Relaxed structures: Sr2PdCuAs2

One point defect at a time was put into Sr2PdCuAs2: As-on-Cu antisite; Pd-on-Cu antisite; Cu-on-Pd antisite. The perfect cell has 24 atoms. Its lattice was held, and the atoms relaxed.

Sr2PdCuAs2 (P-6m2), relaxed in r2SCAN:
{"group": "P-6m2", "cell": {"a": 4.262, "c": 8.801}, "sites": [["As", "1b", 0, 0, 0.5], ["As", "1c", "1/3", "2/3", 0], ["Cu", "1d", "1/3", "2/3", 0.5], ["Pd", "1a", 0, 0, 0], ["Sr", "2i", "2/3", "1/3", 0.247]]}

A neutral As-on-Cu antisite in Sr2PdCuAs2 (P-6m2), 24-atom cell, relaxed in r2SCAN:
{"group": "P-6m2", "cell": {"a": 8.525, "c": 8.801}, "sites": [["As", "1a", 0, 0, 0], ["As", "1b", 0, 0, 0.5], ["As", "1d", "1/3", "2/3", 0.5], ["As", "3j", 0.0022, 0.5011, 0], ["As", "3k", 0.3648, 0.1824, 0.5], ["Cu", "3k", 0.0054, 0.5027, 0.5], ["Pd", "1c", "1/3", "2/3", 0], ["Pd", "3j", 0.3318, 0.1659, 0], ["Sr", "2i", "2/3", "1/3", 0.235], ["Sr", "6n", 0.1644, 0.3288, 0.248]]}

A neutral As-on-Cu antisite in Sr2PdCuAs2 (P-6m2), 24-atom cell, relaxed in PBEsol:
{"group": "P-6m2", "cell": {"a": 8.447, "c": 8.714}, "sites": [["As", "1a", 0, 0, 0], ["As", "1b", 0, 0, 0.5], ["As", "1d", "1/3", "2/3", 0.5], ["As", "3j", 0.0021, 0.501, 0], ["As", "3k", 0.3642, 0.1821, 0.5], ["Cu", "3k", 0.0061, 0.5031, 0.5], ["Pd", "1c", "1/3", "2/3", 0], ["Pd", "3j", 0.3318, 0.1659, 0], ["Sr", "2i", "2/3", "1/3", 0.2358], ["Sr", "6n", 0.1646, 0.3292, 0.2487]]}

A neutral Pd-on-Cu antisite in Sr2PdCuAs2 (P-6m2), 24-atom cell, relaxed in r2SCAN:
{"group": "P-6m2", "cell": {"a": 8.525, "c": 8.801}, "sites": [["As", "1a", 0, 0, 0], ["As", "1d", "1/3", "2/3", 0.5], ["As", "3j", 0.0007, 0.5003, 0], ["As", "3k", 0.3425, 0.1712, 0.5], ["Cu", "3k", 0.0001, 0.5001, 0.5], ["Pd", "1b", 0, 0, 0.5], ["Pd", "1c", "1/3", "2/3", 0], ["Pd", "3j", 0.333, 0.1665, 0], ["Sr", "2i", "2/3", "1/3", 0.2451], ["Sr", "6n", 0.1654, 0.3308, 0.2495]]}

A neutral Pd-on-Cu antisite in Sr2PdCuAs2 (P-6m2), 24-atom cell, relaxed in PBEsol:
{"group": "P-6m2", "cell": {"a": 8.447, "c": 8.714}, "sites": [["As", "1a", 0, 0, 0], ["As", "1d", "1/3", "2/3", 0.5], ["As", "3j", 0.0006, 0.5003, 0], ["As", "3k", 0.3419, 0.1709, 0.5], ["Cu", "3k", 0.0004, 0.5002, 0.5], ["Pd", "1b", 0, 0, 0.5], ["Pd", "1c", "1/3", "2/3", 0], ["Pd", "3j", 0.333, 0.1665, 0], ["Sr", "2i", "2/3", "1/3", 0.2461], ["Sr", "6n", 0.1655, 0.331, 0.2504]]}

A neutral Cu-on-Pd antisite in Sr2PdCuAs2 (P-6m2), 24-atom cell, relaxed in r2SCAN:
{"group": "P-6m2", "cell": {"a": 8.525, "c": 8.801}, "sites": [["As", "1c", "1/3", "2/3", 0], ["As", "1f", "2/3", "1/3", 0.5], ["As", "3j", 0.3462, 0.1731, 0], ["As", "3k", 0.1664, 0.3328, 0.5], ["Cu", "1d", "1/3", "2/3", 0.5], ["Cu", "1e", "2/3", "1/3", 0], ["Cu", "3k", 0.3329, 0.1665, 0.5], ["Pd", "3j", 0.1653, 0.3306, 0], ["Sr", "2g", 0, 0, 0.2483], ["Sr", "6n", 0.0013, 0.5006, 0.252]]}

A neutral Cu-on-Pd antisite in Sr2PdCuAs2 (P-6m2), 24-atom cell, relaxed in PBEsol:
{"group": "P-6m2", "cell": {"a": 8.447, "c": 8.714}, "sites": [["As", "1c", "1/3", "2/3", 0], ["As", "1f", "2/3", "1/3", 0.5], ["As", "3j", 0.3454, 0.1727, 0], ["As", "3k", 0.1664, 0.3328, 0.5], ["Cu", "1d", "1/3", "2/3", 0.5], ["Cu", "1e", "2/3", "1/3", 0], ["Cu", "3k", 0.333, 0.1665, 0.5], ["Pd", "3j", 0.1652, 0.3304, 0], ["Sr", "2g", 0, 0, 0.2484], ["Sr", "6n", 0.0012, 0.5006, 0.252]]}
